Relaxed structures: WS2

Biaxial strain was applied to WS2 in the (0001) plane. Positive strain is tensile. The atoms and the rest of the lattice relaxed, so that the only stress is the imposed one.

WS2 (P63/mmc), +1.2% biaxial strain in the (0001) plane, relaxed in PBE+D3(BJ) (VASP):
{"group": "P6_3/mmc", "cell": {"a": 3.191, "c": 12.084}, "sites": [["S", "4f", "1/3", "2/3", 0.6208], ["W", "2c", "1/3", "2/3", 0.25]]}

WS2 (P63/mmc), +2.4% biaxial strain in the (0001) plane, relaxed in PBE+D3(BJ) (VASP):
{"group": "P6_3/mmc", "cell": {"a": 3.229, "c": 12.039}, "sites": [["S", "4f", "1/3", "2/3", 0.6214], ["W", "2c", "1/3", "2/3", 0.25]]}

WS2 (P63/mmc), +3.6% biaxial strain in the (0001) plane, relaxed in PBE+D3(BJ) (VASP):
{"group": "P6_3/mmc", "cell": {"a": 3.267, "c": 11.996}, "sites": [["S", "4f", "1/3", "2/3", 0.622], ["W", "2c", "1/3", "2/3", 0.25]]}

WS2 (P63/mmc), +3.6% biaxial strain in the (0001) plane, other dimensions held, relaxed in PBE+D3(BJ) (VASP):
{"group": "P6_3/mmc", "cell": {"a": 3.267, "c": 12.13}, "sites": [["S", "4f", "1/3", "2/3", 0.6232], ["W", "2c", "1/3", "2/3", 0.25]]}
